Relaxed structures: Nb2VN3

One point defect at a time was put into Nb2VN3: N vacancy (next to 4 Nb and 2 V); Nb vacancy (site 1 of 2). The perfect cell has 24 atoms. Its lattice was held, and the atoms relaxed.

A neutral N vacancy (next to 4 Nb and 2 V) in Nb2VN3 (Pmn21), 24-atom cell, spin-polarized, relaxed in PBE (VASP):
23
Lattice="-2.9087 0 -5.0074 2.9087 0 -5.0074 0 -8.4267 0" pbc="T T T"
N 0 -4.136 -8.402
N 0 -6.984 -8.31
V 0 -5.594 -6.666
Nb 0 -2.828 -6.722
Nb 0 -8.372 -6.633
N -1.444 -4.25 -5.869
N 1.444 -4.25 -5.869
N -1.455 -6.957 -5.84
N 1.455 -6.957 -5.84
N -1.452 -1.439 -5.815
N 1.452 -1.439 -5.815
Nb -1.459 -5.585 -4.177
Nb 1.459 -5.585 -4.177
V -1.395 -2.855 -4.197
V 1.395 -2.855 -4.197
Nb -1.454 -0.023 -4.14
Nb 1.454 -0.023 -4.14
N 0 -4.197 -3.365
N 0 -1.47 -3.351
N 0 -6.989 -3.315
V 0 -5.607 -1.659
Nb 0 -2.842 -1.671
Nb 0 -8.416 -1.645

A neutral Nb vacancy (site 1 of 2) in Nb2VN3 (Pmn21), 24-atom cell, spin-polarized, relaxed in PBE (VASP):
23
Lattice="-2.9087 0 -5.0074 2.9087 0 -5.0074 0 -8.4267 0" pbc="T T T"
N 0.014 -1.454 -8.357
N -0.073 -7.013 -8.288
N -0.073 -4.146 -8.344
Nb -0.01 -8.406 -6.674
V -0.092 -5.618 -6.702
Nb -0.009 -2.853 -6.687
N -1.454 -6.989 -5.935
N 1.454 -4.27 -5.852
N -1.454 -4.232 -5.93
N 1.454 -6.941 -5.844
N -1.454 -1.439 -5.812
N 1.454 -1.45 -5.82
Nb -1.454 -8.313 -4.166
V -1.454 -2.94 -4.162
Nb 1.454 -0.019 -4.151
Nb 1.454 -5.573 -4.126
V 1.454 -2.82 -4.137
N 0.073 -7.013 -3.281
N 0.073 -4.146 -3.337
N -0.014 -1.454 -3.35
Nb 0.01 -8.406 -1.667
V 0.092 -5.618 -1.695
Nb 0.009 -2.853 -1.68
